Relaxed structures: LaCoCuSi2

In LaCoCuSi2, one Co atom in 5 was replaced by Mn, Ni or Zn. All runs used one cell of 25 atoms, in which the atoms and the lattice relaxed.

Mn substituting for Co in LaCoCuSi2 (I-4m2), 1 in 5, spin-polarized, relaxed in PBEsol (VASP):
{"group": "I-4", "cell": {"a": 9.132, "c": 9.773}, "sites": [["Co", "8g", 0.0975, 0.8004, 0.7486], ["Cu", "2d", 0, 0.5, 0.75], ["Cu", "8g", 0.0987, 0.7974, 0.251], ["La", "2a", 0, 0, 0], ["La", "8g", 0.099, 0.3, 0.5019], ["Mn", "2c", 0, 0.5, 0.25], ["Si", "4e", 0, 0, 0.3693], ["Si", "8g", 0.1008, 0.2994, 0.8673], ["Si", "8g", 0.1033, 0.2925, 0.1236]]}

Ni substituting for Co in LaCoCuSi2 (I-4m2), 1 in 5, spin-polarized, relaxed in PBEsol (VASP):
{"group": "I-4", "cell": {"a": 9.13, "c": 9.688}, "sites": [["Co", "8g", 0.1008, 0.8002, 0.7493], ["Cu", "2d", 0, 0.5, 0.75], ["Cu", "8g", 0.1006, 0.8008, 0.25], ["La", "2a", 0, 0, 0], ["La", "8g", 0.0997, 0.3, 0.5001], ["Ni", "2c", 0, 0.5, 0.25], ["Si", "4e", 0, 0, 0.3696], ["Si", "8g", 0.0994, 0.3001, 0.8701], ["Si", "8g", 0.1006, 0.2987, 0.129]]}

Zn substituting for Co in LaCoCuSi2 (I-4m2), 1 in 5, spin-polarized, relaxed in PBEsol (VASP):
{"group": "I-4", "cell": {"a": 9.147, "c": 9.755}, "sites": [["Co", "8g", 0.0971, 0.7994, 0.7474], ["Cu", "2d", 0, 0.5, 0.75], ["Cu", "8g", 0.1001, 0.8003, 0.2507], ["La", "2a", 0, 0, 0], ["La", "8g", 0.0985, 0.3001, 0.5007], ["Si", "4e", 0, 0, 0.3695], ["Si", "8g", 0.1003, 0.3, 0.8683], ["Si", "8g", 0.1057, 0.2881, 0.1231], ["Zn", "2c", 0, 0.5, 0.25]]}
